Orthorhombic Hf2ZrN4 from first principles

The starting structure is a calculated one from the Open Quantum Materials Database.

How was it computed?
HSE06: hybrid DFT (VASP), gave the structure
r2SCAN: meta-GGA DFT (VASP), relaxed for itself
PET-OMAD-S: machine-learned potential, relaxed for itself

Computing times, on virtual CPUs of a shared AMD EPYC server
Method | k-points | One run
HSE06 (VASP) | 5×5×2 | 75 min on 16 CPUs
r2SCAN (VASP) | 9×9×3 | 3.3 min on 6 CPUs
mBJ (VASP) | 9×9×3 | 22 min on 2 CPUs
mTASK (VASP) | 9×9×3 | 4.6 min on 2 CPUs
PET-OMAD-S | n/a | under 1 s on 1 CPU
One run is the wall time to compute the 14-atom cell from scratch, at fixed geometry with those k-points, plus any analysis of its bands, orbitals and charges, which differs between methods. Semilocal runs correct the energies, forces and stresses of HSE06 (VASP) for a coarse k-mesh, and a single run's time leaves them out.

The HSE06 k-mesh is coarse, which can put its gap about 0.05 eV off.

Where are the atoms?
The crystal is orthorhombic (Cmcm). Its primitive cell in extended XYZ format, in Å:
14
Lattice="1.5463 -5.16 0 1.5463 5.16 0 0 0 10.3606" pbc="T T T"
N 0 0 0
N 0 0 5.18
N 1.546 -0.283 2.59
N 1.546 0.283 7.77
N 1.546 -2.375 6.427
N 1.546 2.375 3.933
N 1.546 2.375 1.247
N 1.546 -2.375 9.114
Zr 1.546 -3.978 2.59
Zr 1.546 3.978 7.77
Hf 1.546 -1.361 0.75
Hf 1.546 1.361 9.611
Hf 1.546 1.361 5.93
Hf 1.546 -1.361 4.431

What is known of its stability?
At 0 K, PBEsol in the program VASP finds no imaginary vibration at the zone centre.

What does the calculation predict?
Property | Method and value
Band gap (eV) | HSE06 gives 0.76, r2SCAN gives 0.28
Formation energy (eV/atom) | HSE06 gives −1.815, r2SCAN gives −1.954, PET-OMAD-S gives −1.801
Volume per atom (Å³) | HSE06 gives 11.81, r2SCAN gives 11.91, PET-OMAD-S gives 11.72
Bulk modulus (GPa) | PET-OMAD-S gives 243

In HSE06 the valence edge is mainly N p. Local-orbital PBEsol in the program SIESTA disagrees on the band gap, giving 0.00 eV. WC in the program GPAW disagrees on the band gap, giving 0.00 eV.